Relaxed structures: CaZrO3

In CaZrO3, one Zr atom in 8 was replaced by Sr or Cd. All runs used one cell of 40 atoms, in which the atoms and the lattice relaxed.

CaZrO3 (Pnma), relaxed in LC-ωPBE:
{"group": "Pnma", "cell": {"a": 5.752, "b": 7.999, "c": 5.576}, "sites": [["Ca", "4c", 0.0492, 0.25, 0.4871], ["O", "4c", 0.0399, 0.75, 0.1042], ["O", "8d", 0.2011, 0.5552, 0.6988], ["Zr", "4a", 0, 0, 0]]}

Sr substituting for Zr in CaZrO3 (Pnma), 1 in 8, spin-polarized, relaxed in HSE06:
40
Lattice="-5.7856 0.052 -5.6229 5.7922 0.0103 -5.6296 0.0317 -8.1351 -5.5814" pbc="T T T"
Sr 0.041 -8.054 -16.74
Ca 0.268 -5.808 -13.913
O -0.168 -6.077 -11.712
Ca 3.131 -6.194 -11.166
Ca -2.468 -5.881 -11.18
Zr 0.1 -3.977 -11.153
O 0.422 -2.165 -10.453
O -3.476 -7.77 -10.292
O 1.649 -7.702 -10.098
O 1.806 -4.602 -10.07
O -4.028 -4.414 -10.118
O -1.25 -7.721 -9.597
O -1.136 -4.518 -9.512
O 4.733 -4.288 -9.503
O 4.387 -7.152 -9.342
O -2.575 -2 -9.094
O 3.172 -2.026 -8.888
Ca 0.315 -6.134 -8.57
Zr -2.844 -4.057 -8.393
Zr 2.939 -4.029 -8.44
Ca -0.282 -2.119 -8.259
Zr 2.871 0.017 -8.309
O -3.135 -6.056 -7.865
O 2.781 -6.147 -7.871
O 0.965 -0.245 -7.591
O -4.614 -3.668 -7.308
O 1.269 -3.614 -7.287
O -1.711 -3.489 -6.764
O -1.725 -0.49 -6.838
O 4.116 -3.74 -6.683
O 3.718 -0.366 -6.585
O -0.311 -5.914 -6.353
Zr 0.001 -4.104 -5.656
Ca 2.62 -2.196 -5.675
Zr -0.011 0.016 -5.738
Ca -3.066 -1.927 -5.579
O 0.258 -1.979 -5.192
Ca -0.213 -2.166 -2.886
Zr 2.778 -0.137 -2.798
O 1.098 -0.561 -1.895

Sr substituting for Zr in CaZrO3 (Pnma), 1 in 8, spin-polarized, relaxed in PBEsol:
40
Lattice="-5.7797 0.0452 -5.5906 5.7916 -0.0109 -5.6029 0.0448 -8.0778 -5.5721" pbc="T T T"
Ca 0.275 -5.831 -13.9
O -0.197 -6.058 -11.691
Sr -5.677 -7.988 -11.117
Ca 3.217 -6.109 -11.091
Ca -2.493 -5.853 -11.132
Zr 0.078 -3.975 -11.127
O 0.425 -2.163 -10.412
O -3.489 -7.708 -10.249
O 1.759 -7.661 -10.105
O -4.055 -4.44 -10.064
O 1.759 -4.628 -10.026
O -1.095 -7.694 -9.472
O -1.162 -4.506 -9.484
O 4.669 -4.374 -9.473
O 4.529 -7.274 -9.381
O -2.567 -1.998 -9.052
O 3.147 -2.046 -8.926
Ca 0.327 -6.041 -8.536
Zr -2.862 -4.013 -8.361
Zr 2.897 -4.02 -8.395
Zr -2.9 -0.003 -8.403
Zr 2.888 0.005 -8.318
Ca -0.292 -2.071 -8.249
O 2.628 -6.089 -7.753
O -3.127 -6.027 -7.801
O 1.06 -0.356 -7.447
O -4.649 -3.646 -7.3
O 1.227 -3.534 -7.248
O -1.675 -0.487 -6.789
O 4.078 -3.7 -6.663
O -1.731 -3.454 -6.716
O 3.889 -0.524 -6.687
O -0.351 -5.852 -6.369
Ca 2.604 -2.124 -5.663
Zr 0.013 0.006 -5.669
Zr -0.006 -4.038 -5.604
Ca -3.114 -1.876 -5.609
O 0.255 -1.985 -5.07
Ca -0.297 -2.092 -2.8
O 1.214 -0.655 -1.856

Sr substituting for Zr in CaZrO3 (Pnma), 1 in 8, spin-polarized, relaxed in r2SCAN:
40
Lattice="-5.7984 0.0516 -5.6207 5.8065 0.0081 -5.629 0.0338 -8.1414 -5.582" pbc="T T T"
Sr 0.045 -8.061 -16.726
Ca 0.282 -5.833 -13.927
O -0.175 -6.083 -11.726
Ca 3.161 -6.199 -11.164
Ca -2.471 -5.894 -11.17
Zr 0.097 -3.982 -11.158
O 0.431 -2.17 -10.439
O -3.498 -7.769 -10.292
O 1.663 -7.698 -10.099
O 1.814 -4.621 -10.079
O -4.032 -4.426 -10.124
O -1.211 -7.725 -9.572
O -1.134 -4.53 -9.506
O 4.748 -4.313 -9.496
O 4.413 -7.174 -9.35
O -2.569 -2.001 -9.099
O 3.185 -2.027 -8.908
Ca 0.332 -6.131 -8.571
Zr -2.849 -4.059 -8.389
Zr 2.944 -4.03 -8.445
Zr -3.001 -0.081 -8.42
Ca -0.29 -2.119 -8.258
Zr 2.88 0.016 -8.319
O -3.143 -6.061 -7.855
O 2.756 -6.145 -7.842
O 0.967 -0.253 -7.598
O -4.63 -3.659 -7.316
O 1.263 -3.611 -7.296
O -1.722 -3.482 -6.752
O -1.73 -0.492 -6.823
O 4.119 -3.729 -6.68
O 3.731 -0.379 -6.583
O -0.323 -5.922 -6.368
Zr 0 -4.109 -5.653
Ca 2.621 -2.201 -5.676
Zr -0.003 0.015 -5.737
Ca -3.101 -1.92 -5.593
O 0.269 -1.984 -5.179
Ca -0.225 -2.158 -2.879
O 1.111 -0.579 -1.884

Sr substituting for Zr in CaZrO3 (Pnma), 1 in 8, spin-polarized, relaxed in LC-ωPBE:
40
Lattice="-5.7979 0.0535 -5.6317 5.7995 -0.0003 -5.6332 0.0379 -8.1003 -5.5939" pbc="T T T"
Sr 0.046 -8.045 -16.81
Ca 0.329 -5.797 -13.921
O -0.153 -6.043 -11.721
Ca 3.13 -6.155 -11.223
Ca -2.464 -5.848 -11.205
Zr 0.101 -3.956 -11.165
O 0.437 -2.151 -10.46
O -3.508 -7.748 -10.331
O 1.678 -7.677 -10.12
O 1.815 -4.569 -10.091
O -4.043 -4.389 -10.13
O -1.26 -7.679 -9.625
O -1.136 -4.479 -9.531
O 4.723 -4.333 -9.515
O 4.469 -7.171 -9.391
O -2.572 -1.973 -9.101
O 3.176 -2.037 -8.886
Ca 0.296 -6.111 -8.583
Zr 2.93 -4.072 -8.426
Zr -2.838 -4.011 -8.42
Ca -0.273 -2.091 -8.262
Zr 2.9 -0.008 -8.317
O 2.734 -6.12 -7.858
O -3.116 -6.023 -7.909
O 0.979 -0.228 -7.582
O -4.608 -3.656 -7.317
O 1.262 -3.592 -7.286
O -1.713 -3.49 -6.776
O -1.739 -0.462 -6.839
O 4.13 -3.721 -6.69
O 3.721 -0.363 -6.592
O -0.326 -5.896 -6.368
Zr 0.001 -4.097 -5.665
Ca 2.604 -2.172 -5.681
Zr -0.027 0.021 -5.713
Ca -3.049 -1.968 -5.569
O 0.226 -1.98 -5.194
Ca -0.234 -2.193 -2.887
Zr 2.749 -0.108 -2.771
O 1.085 -0.594 -1.919

Cd substituting for Zr in CaZrO3 (Pnma), 1 in 8, spin-polarized, relaxed in HSE06:
{"group": "P-1", "cell": {"a": 8.019, "b": 8.027, "c": 9.761, "alpha": 113.51, "beta": 113.21, "gamma": 91.9}, "sites": [["Ca", "2i", 0.0872, 0.1414, 0.7481], ["Ca", "2i", 0.1073, 0.6634, 0.7565], ["Ca", "2i", 0.3957, 0.8465, 0.2529], ["Ca", "2i", 0.405, 0.3563, 0.2475], ["Cd", "1a", 0, 0, 0], ["O", "2i", 0.0284, 0.8279, 0.5535], ["O", "2i", 0.0531, 0.5921, 0.2503], ["O", "2i", 0.0838, 0.7763, 0.0594], ["O", "2i", 0.1611, 0.2109, 0.2576], ["O", "2i", 0.2249, 0.0201, 0.9358], ["O", "2i", 0.2306, 0.5286, 0.5597], ["O", "2i", 0.2723, 0.9741, 0.4455], ["O", "2i", 0.2764, 0.4786, 0.0559], ["O", "2i", 0.3415, 0.301, 0.7512], ["O", "2i", 0.4234, 0.7209, 0.9449], ["O", "2i", 0.4496, 0.9063, 0.7504], ["O", "2i", 0.4701, 0.6726, 0.4415], ["Zr", "1c", 0, 0.5, 0], ["Zr", "1d", 0.5, 0, 0], ["Zr", "1e", 0.5, 0.5, 0], ["Zr", "2i", 0.2502, 0.7482, 0.4998], ["Zr", "2i", 0.2504, 0.2519, 0.5047]]}

Cd substituting for Zr in CaZrO3 (Pnma), 1 in 8, spin-polarized, relaxed in PBEsol (doubtful):
{"group": "P-1", "cell": {"a": 7.989, "b": 8.004, "c": 9.724, "alpha": 113.47, "beta": 113.16, "gamma": 92.03}, "sites": [["Ca", "2i", 0.0867, 0.1416, 0.7492], ["Ca", "2i", 0.1061, 0.6647, 0.7563], ["Ca", "2i", 0.3949, 0.8437, 0.2516], ["Ca", "2i", 0.4062, 0.3552, 0.248], ["Cd", "1a", 0, 0, 0], ["O", "2i", 0.0299, 0.8308, 0.556], ["O", "2i", 0.0494, 0.5918, 0.2506], ["O", "2i", 0.0819, 0.7748, 0.059], ["O", "2i", 0.1627, 0.213, 0.2598], ["O", "2i", 0.2263, 0.0201, 0.9376], ["O", "2i", 0.2305, 0.5296, 0.5619], ["O", "2i", 0.2722, 0.9727, 0.4426], ["O", "2i", 0.2785, 0.4798, 0.0592], ["O", "2i", 0.3405, 0.2975, 0.7515], ["O", "2i", 0.4212, 0.7193, 0.9423], ["O", "2i", 0.4514, 0.9075, 0.7497], ["O", "2i", 0.4684, 0.6702, 0.4388], ["Zr", "1c", 0, 0.5, 0], ["Zr", "1d", 0.5, 0, 0], ["Zr", "1e", 0.5, 0.5, 0], ["Zr", "2i", 0.2496, 0.7488, 0.4995], ["Zr", "2i", 0.2503, 0.2513, 0.504]]}

Cd substituting for Zr in CaZrO3 (Pnma), 1 in 8, spin-polarized, relaxed in r2SCAN:
{"group": "P-1", "cell": {"a": 8.033, "b": 8.041, "c": 9.768, "alpha": 113.49, "beta": 113.17, "gamma": 92.0}, "sites": [["Ca", "2i", 0.0864, 0.1419, 0.7484], ["Ca", "2i", 0.1068, 0.665, 0.757], ["Ca", "2i", 0.3964, 0.8453, 0.253], ["Ca", "2i", 0.406, 0.3554, 0.2477], ["Cd", "1a", 0, 0, 0], ["O", "2i", 0.0291, 0.8298, 0.5547], ["O", "2i", 0.0512, 0.5916, 0.2505], ["O", "2i", 0.0852, 0.7759, 0.0599], ["O", "2i", 0.162, 0.2117, 0.2582], ["O", "2i", 0.2255, 0.0206, 0.9352], ["O", "2i", 0.2302, 0.5292, 0.5611], ["O", "2i", 0.273, 0.9736, 0.4445], ["O", "2i", 0.2769, 0.4782, 0.0572], ["O", "2i", 0.3411, 0.299, 0.7513], ["O", "2i", 0.4217, 0.72, 0.9437], ["O", "2i", 0.4511, 0.9069, 0.7502], ["O", "2i", 0.4692, 0.6708, 0.4403], ["Zr", "1c", 0, 0.5, 0], ["Zr", "1d", 0.5, 0, 0], ["Zr", "1e", 0.5, 0.5, 0], ["Zr", "2i", 0.2498, 0.7482, 0.4995], ["Zr", "2i", 0.2502, 0.2516, 0.5041]]}

Cd substituting for Zr in CaZrO3 (Pnma), 1 in 8, spin-polarized, relaxed in LC-ωPBE:
{"group": "P-1", "cell": {"a": 8.006, "b": 8.011, "c": 9.743, "alpha": 113.56, "beta": 113.25, "gamma": 91.84}, "sites": [["Ca", "2i", 0.088, 0.1409, 0.7494], ["Ca", "2i", 0.1063, 0.6625, 0.7554], ["Ca", "2i", 0.3945, 0.8469, 0.2516], ["Ca", "2i", 0.4032, 0.3548, 0.2472], ["Cd", "1a", 0, 0, 0], ["O", "2i", 0.0286, 0.8281, 0.5542], ["O", "2i", 0.0535, 0.5927, 0.2499], ["O", "2i", 0.0803, 0.777, 0.0559], ["O", "2i", 0.1584, 0.2022, 0.2534], ["O", "2i", 0.225, 0.023, 0.9419], ["O", "2i", 0.2278, 0.5267, 0.5568], ["O", "2i", 0.2727, 0.9737, 0.4455], ["O", "2i", 0.2765, 0.4795, 0.056], ["O", "2i", 0.3415, 0.3011, 0.7507], ["O", "2i", 0.4233, 0.7213, 0.9452], ["O", "2i", 0.4471, 0.9063, 0.7503], ["O", "2i", 0.4713, 0.6721, 0.4436], ["Zr", "1c", 0, 0.5, 0], ["Zr", "1d", 0.5, 0, 0], ["Zr", "1e", 0.5, 0.5, 0], ["Zr", "2i", 0.25, 0.7484, 0.5], ["Zr", "2i", 0.2505, 0.2514, 0.5043]]}
